Relaxed structures: Sc4BiSe3

One point defect at a time was put into Sc4BiSe3: Bi-on-Sc antisite (site 3 of 3); Se vacancy (site 1 of 2); H interstitial. The perfect cell has 32 atoms. Its lattice was held, and the atoms relaxed.

A neutral Bi-on-Sc antisite (site 3 of 3) in Sc4BiSe3 (Pmmm), 32-atom cell, relaxed in r2SCAN:
{"group": "Fmm2", "cell": {"a": 11.271, "b": 15.783, "c": 15.901}, "sites": [["Bi", "4a", 0, 0, 0.2992], ["Bi", "8c", 0, 0.1153, 0.1377], ["Bi", "8c", 0, 0.1216, 0.6183], ["Sc", "4a", 0, 0, 0.4788], ["Sc", "4a", 0, 0, 0.759], ["Sc", "4a", 0, 0, 0.9947], ["Sc", "8c", 0, 0.2346, 0.0039], ["Sc", "8c", 0, 0.2407, 0.7545], ["Sc", "16e", 0.2401, 0.1172, 0.3692], ["Sc", "16e", 0.2496, 0.1282, 0.6201], ["Se", "8b", 0.25, 0.25, 0.2508], ["Se", "8b", 0.25, 0.25, 0.4931], ["Se", "8c", 0, 0.1213, 0.8758], ["Se", "8c", 0, 0.1553, 0.3858], ["Se", "8d", 0.2309, 0, 0.7396], ["Se", "8d", 0.2489, 0, 0.4962]]}

A neutral Bi-on-Sc antisite (site 3 of 3) in Sc4BiSe3 (Pmmm), 32-atom cell, relaxed in PBEsol:
{"group": "Fmm2", "cell": {"a": 11.135, "b": 15.561, "c": 15.745}, "sites": [["Bi", "4a", 0, 0, 0.2947], ["Bi", "8c", 0, 0.1152, 0.1382], ["Bi", "8c", 0, 0.1195, 0.619], ["Sc", "4a", 0, 0, 0.4762], ["Sc", "4a", 0, 0, 0.7627], ["Sc", "4a", 0, 0, 0.9934], ["Sc", "8c", 0, 0.2349, 0.0041], ["Sc", "8c", 0, 0.2398, 0.7561], ["Sc", "16e", 0.2462, 0.1201, 0.3712], ["Sc", "16e", 0.2495, 0.1291, 0.6178], ["Se", "8b", 0.25, 0.25, 0.2496], ["Se", "8b", 0.25, 0.25, 0.4926], ["Se", "8c", 0, 0.1222, 0.877], ["Se", "8c", 0, 0.1539, 0.3862], ["Se", "8d", 0.2343, 0, 0.7396], ["Se", "8d", 0.2483, 0, 0.4963]]}

A neutral Se vacancy (site 1 of 2) in Sc4BiSe3 (Pmmm), 32-atom cell, relaxed in r2SCAN:
{"group": "Fmmm", "cell": {"a": 11.271, "b": 15.783, "c": 15.901}, "sites": [["Bi", "8c", 0, 0.25, 0.25], ["Bi", "8i", 0, 0, 0.2465], ["Sc", "8d", 0.25, 0, 0.25], ["Sc", "8e", 0.25, 0.25, 0], ["Sc", "8f", 0.25, 0.25, 0.25], ["Sc", "8g", 0.2433, 0, 0.5], ["Sc", "16m", 0, 0.1238, 0.3848], ["Sc", "16m", 0, 0.1249, 0.1115], ["Se", "4b", 0, 0, 0.5], ["Se", "8h", 0, 0.2489, 0.5], ["Se", "32p", 0.2495, 0.1247, 0.1231]]}

A neutral Se vacancy (site 1 of 2) in Sc4BiSe3 (Pmmm), 32-atom cell, relaxed in PBEsol:
{"group": "Fmmm", "cell": {"a": 11.135, "b": 15.561, "c": 15.745}, "sites": [["Bi", "8c", 0, 0.25, 0.25], ["Bi", "8i", 0, 0, 0.2527], ["Sc", "8d", 0.25, 0, 0.25], ["Sc", "8e", 0.25, 0.25, 0], ["Sc", "8f", 0.25, 0.25, 0.25], ["Sc", "8g", 0.2408, 0, 0], ["Sc", "16m", 0, 0.1238, 0.1141], ["Sc", "16m", 0, 0.1248, 0.3883], ["Se", "4a", 0, 0, 0], ["Se", "8h", 0, 0.2495, 0], ["Se", "32p", 0.2492, 0.1246, 0.3766]]}

A neutral H interstitial in Sc4BiSe3 (Pmmm), 32-atom cell, relaxed in r2SCAN:
{"group": "Fmm2", "cell": {"a": 15.783, "b": 15.901, "c": 11.271}, "sites": [["Bi", "16e", 0.1209, 0.2458, 0.6239], ["H", "4a", 0, 0, 0.7514], ["Sc", "8c", 0, 0.1035, 0.6458], ["Sc", "8c", 0, 0.1131, 0.1334], ["Sc", "8d", 0.113, 0, 0.8645], ["Sc", "8d", 0.1236, 0, 0.3628], ["Sc", "16e", 0.1284, 0.2452, 0.3732], ["Sc", "16e", 0.2455, 0.1187, 0.1254], ["Se", "8c", 0, 0.1221, 0.3805], ["Se", "8c", 0, 0.1342, 0.8867], ["Se", "8d", 0.1247, 0, 0.1172], ["Se", "8d", 0.1344, 0, 0.6116], ["Se", "16e", 0.2464, 0.1213, 0.8729]]}

A neutral H interstitial in Sc4BiSe3 (Pmmm), 32-atom cell, relaxed in PBEsol:
{"group": "Fmm2", "cell": {"a": 15.561, "b": 15.745, "c": 11.135}, "sites": [["Bi", "16e", 0.12, 0.2461, 0.6226], ["H", "4a", 0, 0, 0.7542], ["Sc", "8c", 0, 0.1035, 0.6462], ["Sc", "8c", 0, 0.1118, 0.1352], ["Sc", "8d", 0.1135, 0, 0.8647], ["Sc", "8d", 0.1242, 0, 0.3615], ["Sc", "16e", 0.1301, 0.2445, 0.3718], ["Sc", "16e", 0.2459, 0.1182, 0.1261], ["Se", "8c", 0, 0.1225, 0.3824], ["Se", "8c", 0, 0.1352, 0.8872], ["Se", "8d", 0.1251, 0, 0.1159], ["Se", "8d", 0.1336, 0, 0.611], ["Se", "16e", 0.2457, 0.121, 0.8734]]}
